GdFe12C6 (R-3m)

The starting structure is that of NdFe12B6 (R-3m), with Nd replaced by Gd, and B replaced by C.

Method
VASP relaxed the atoms and the lattice in PBE+U, with PBE PAW potentials (C, Fe_pv, Gd), a 520 eV cutoff, Gaussian smearing of 0.1 eV, U = 6 eV on Gd f and 5×5×5 k-points along the computed cell's own vectors. The spins are collinear and spin–orbit coupling is left out, so no moment has an orbital part. An atom's moment is the part within a sphere round it, so the atoms' moments needn't add up to the cell's.

Computing times, on virtual CPUs of a shared server
Method | k-points | Work | Runs | Total CPU time
PBE+U (VASP) | 5×5×5 | 1 cell of 19 atoms, relaxed | 4 | 5.9 h
A total includes any relaxation, mostly from another method's geometry, and further runs for band edges, spin states, other properties or references, whose cells and meshes can differ.

The PBE+U formation energy is against the pure elements, each relaxed by the same method, and has no fitted corrections. In a test on known compounds, such values lay typically 0.05 eV per atom from measured enthalpies, and over 0.18 in one case of ten. It doesn't show whether the crystal is stable against other compounds.

Results
Property | Method and value
Net spin moment of the 19-atom cell | PBE+U gives 6.84 μB
Formation energy | PBE+U gives 0.014 eV/atom
Volume | PBE+U gives 9.45 Å³ per atom

In PBE+U the state given has parallel spins, and no gap or one of under 0.1 eV. Its spins started with sizes of 3 μB on Fe and 7 μB on Gd. The crystal was first relaxed from a start with the spin of Gd opposed to those of the 3d metals, and one other pattern of signs was then tried at that geometry. That ended with much the same moments as the first. An order that wasn't tried may lie lower. The relaxation kept the symmetry of the atoms and their starting spins. Any distortions of under 0.02 Å were then averaged out.

Structure
The crystal is trigonal (R-3m). Its 19-atom cell in fractional coordinates:
a, b, c = 5.835, 5.835, 5.835 Å; α, β, γ = 103.29°, 103.29°, 103.29°
C 0.2302 0.6677 0.2302
C 0.7698 0.7698 0.3323
C 0.3323 0.7698 0.7698
C 0.2302 0.2302 0.6677
C 0.7698 0.3323 0.7698
C 0.6677 0.2302 0.2302
Fe 0.1351 0.5 0.8649
Fe 0.1876 0.4582 0.4582
Fe 0.4582 0.1876 0.4582
Fe 0.4582 0.4582 0.1876
Fe 0.5 0.8649 0.1351
Fe 0.8649 0.1351 0.5
Fe 0.5418 0.5418 0.8124
Fe 0.8649 0.5 0.1351
Fe 0.5 0.1351 0.8649
Fe 0.1351 0.8649 0.5
Fe 0.5418 0.8124 0.5418
Fe 0.8124 0.5418 0.5418
Gd 0 0 0

Spin moments in μB, in the same order of atoms:
PBE+U: 0.00 0.00 0.00 0.00 0.00 0.00 0.01 −0.06 −0.06 −0.06 0.01 0.01 −0.06 0.01 0.01 0.01 −0.06 −0.06 6.89